Relaxed structures: B3As2Sb

In B3As2Sb, one As atom in 10 was replaced by P, S or Ge. All runs used one cell of 30 atoms, in which the atoms and the lattice relaxed.

B3As2Sb (I-4m2), relaxed in PBEsol (GPAW):
{"group": "I-4m2", "cell": {"a": 3.479, "c": 14.808}, "sites": [["As", "4e", 0, 0, 0.3294], ["B", "2d", 0, 0.5, 0.75], ["B", "4f", 0, 0.5, 0.0923], ["Sb", "2a", 0, 0, 0]]}

P substituting for As in B3As2Sb (I-4m2), 1 in 10, relaxed in r2SCAN (VASP):
30
Lattice="-6.9608 3.4815 0 3.4804 6.9629 0 1.7402 -5.2222 -7.4168" pbc="T T T"
Sb -1.74 -1.741 -7.414
B 1.74 -3.481 -6.041
B -1.749 0.009 -6.049
B 1.731 -0.007 -6.032
B -1.731 3.488 -6.032
B 1.749 3.473 -6.049
As -3.475 -0.008 -4.877
As -0.016 -0.001 -4.876
As -3.48 3.481 -4.883
As 0.016 3.482 -4.876
As 3.475 3.489 -4.877
B -0.071 -1.738 -3.668
B -3.493 1.74 -3.711
B 0 1.741 -3.709
B -3.468 5.223 -3.711
B 0.071 5.219 -3.668
As -5.241 1.749 -2.53
As -1.746 1.718 -2.535
As 1.746 1.763 -2.535
As -1.719 5.214 -2.53
P 1.74 5.222 -2.535
B -5.221 3.498 -1.37
B -1.739 3.465 -1.37
B 1.742 3.56 -1.421
B 1.738 6.884 -1.421
B -1.74 6.963 -1.374
Sb 0.011 3.487 -0.007
Sb 0.005 6.947 -0.009
Sb -3.485 6.979 -0.009
Sb 3.469 6.957 -0.007

P substituting for As in B3As2Sb (I-4m2), 1 in 10, relaxed in PBEsol (GPAW):
30
Lattice="-6.9303 3.4662 0 3.4651 6.9324 0 1.7326 -5.1993 -7.3803" pbc="T T T"
Sb -1.733 -1.733 -7.378
B 1.733 -3.466 -6.017
B -1.741 0.009 -6.026
B 1.723 -0.007 -6.009
B -1.723 3.473 -6.009
B 1.741 3.457 -6.026
As -3.46 -0.008 -4.854
As -0.016 -0.001 -4.853
As -3.465 3.466 -4.861
As 0.016 3.468 -4.853
As 3.46 3.475 -4.854
B -3.479 1.732 -3.692
B 0 1.733 -3.69
B -3.452 5.2 -3.692
B -0.071 -1.73 -3.649
B 0.071 5.196 -3.649
As -5.219 1.741 -2.516
As -1.739 1.71 -2.52
As 1.739 1.756 -2.52
As -1.711 5.191 -2.516
P 1.733 5.199 -2.521
B -1.732 3.449 -1.358
B -5.199 3.483 -1.358
B 1.735 3.544 -1.409
B -1.733 6.932 -1.362
B 1.73 6.854 -1.409
Sb 0.012 3.472 -0.008
Sb -3.47 6.948 -0.009
Sb 0.005 6.917 -0.009
Sb 3.453 6.927 -0.008

S substituting for As in B3As2Sb (I-4m2), 1 in 10, relaxed in r2SCAN (VASP):
30
Lattice="-6.9821 3.5051 0 3.4659 6.96 0 1.7581 -5.2326 -7.403" pbc="T T T"
Sb -1.738 -1.737 -7.402
B 1.753 -3.49 -6.031
B -1.754 0.01 -6.035
B 1.735 -0.016 -6.011
B -1.745 3.501 -6.011
B 1.744 3.475 -6.035
As -3.478 0.01 -4.867
As -0.021 0.007 -4.863
As -3.496 3.495 -4.868
As 0.011 3.478 -4.863
As 3.468 3.475 -4.867
B -0.017 -1.742 -3.686
B -0.005 1.743 -3.698
B -3.503 1.753 -3.707
B -3.489 5.237 -3.707
B 0.007 5.227 -3.686
As -1.755 1.726 -2.542
As -5.244 1.766 -2.518
As 1.745 1.759 -2.542
As -1.748 5.224 -2.518
S 1.728 5.222 -2.536
B -5.237 3.521 -1.369
B -1.755 3.469 -1.369
B 1.739 3.536 -1.406
B 1.717 6.909 -1.406
B -1.763 6.975 -1.374
Sb -0.007 3.496 -0.008
Sb 3.463 6.949 -0.008
Sb -3.501 7 -0.002
Sb -0.025 6.95 -0.002

S substituting for As in B3As2Sb (I-4m2), 1 in 10, relaxed in PBEsol (GPAW):
30
Lattice="-6.9433 3.4843 0 3.4516 6.9284 0 1.7459 -5.2064 -7.3636" pbc="T T T"
Sb -1.73 -1.73 -7.362
B 1.742 -3.472 -6.003
B -1.747 0.011 -6.012
B 1.724 -0.016 -5.983
B -1.732 3.485 -5.983
B 1.739 3.457 -6.012
As -3.459 0.006 -4.841
As -0.024 0.007 -4.838
As -3.476 3.476 -4.844
As 0.016 3.461 -4.838
As 3.451 3.462 -4.841
B -0.04 -1.732 -3.655
B -3.488 1.743 -3.687
B -0.004 1.734 -3.679
B -3.464 5.209 -3.687
B 0.032 5.2 -3.655
As -1.747 1.713 -2.527
As -5.221 1.758 -2.502
As 1.739 1.756 -2.527
As -1.73 5.195 -2.502
S 1.722 5.198 -2.523
B -1.743 3.447 -1.355
B -5.208 3.505 -1.355
B 1.731 3.536 -1.403
B -1.75 6.94 -1.362
B 1.712 6.861 -1.403
Sb -0.002 3.479 -0.008
Sb -0.02 6.913 -0.004
Sb 3.446 6.917 -0.008
Sb -3.48 6.968 -0.004

Ge substituting for As in B3As2Sb (I-4m2), 1 in 10, relaxed in r2SCAN (VASP):
30
Lattice="-6.9805 3.4955 0 3.4904 6.9912 0 1.7451 -5.2434 -7.4421" pbc="T T T"
Sb -1.745 -1.748 -7.441
B 1.745 -3.496 -6.06
B -1.738 -0.002 -6.054
B 1.75 0.005 -6.069
B -1.75 3.49 -6.069
B 1.738 3.498 -6.054
As -3.491 -0.005 -4.895
As 0.008 -0.009 -4.895
As -3.49 3.496 -4.899
As -0.008 3.505 -4.895
As 3.491 3.501 -4.895
B 0.006 -1.749 -3.719
B -3.482 1.746 -3.718
B 0 1.748 -3.724
B -3.498 5.245 -3.718
B -0.006 5.245 -3.719
As -5.235 1.741 -2.549
As 1.741 1.743 -2.532
As -1.741 1.753 -2.532
Ge 1.745 5.243 -2.535
As -1.745 5.25 -2.549
B -5.236 3.483 -1.39
B -1.744 3.508 -1.39
B 1.744 3.479 -1.387
B -1.745 6.991 -1.385
B 1.746 7.007 -1.387
Sb -0.006 0.003 -0.002
Sb 0.006 3.493 -0.002
Sb -3.499 6.983 -0.003
Sb 0.009 6.999 -0.003

Ge substituting for As in B3As2Sb (I-4m2), 1 in 10, relaxed in PBEsol (GPAW):
30
Lattice="-6.951 3.4806 0 3.4756 6.9615 0 1.7377 -5.221 -7.4057" pbc="T T T"
B 1.738 -3.481 -6.037
B -1.73 -0.003 -6.03
B 1.743 0.006 -6.046
B -1.743 3.475 -6.046
B 1.73 3.484 -6.03
As -3.476 -0.005 -4.873
As 0.008 -0.009 -4.873
As -3.475 3.481 -4.877
As -0.008 3.49 -4.873
As 3.476 3.486 -4.873
B 0.011 -1.742 -3.704
B -3.466 1.738 -3.7
B 0 1.74 -3.706
B -3.484 5.223 -3.7
B -0.011 5.223 -3.704
As -5.212 1.733 -2.535
As -1.732 1.746 -2.518
As 1.733 1.734 -2.518
As -1.739 5.229 -2.535
Ge 1.738 5.221 -2.52
B -5.214 3.467 -1.377
B -1.737 3.494 -1.377
B 1.736 3.46 -1.37
B -1.738 6.961 -1.371
B 1.739 6.982 -1.37
Sb -0.004 0.003 -0.002
Sb -3.475 3.481 0
Sb 0.005 3.478 -0.002
Sb -3.484 6.953 -0.002
Sb 0.009 6.97 -0.002
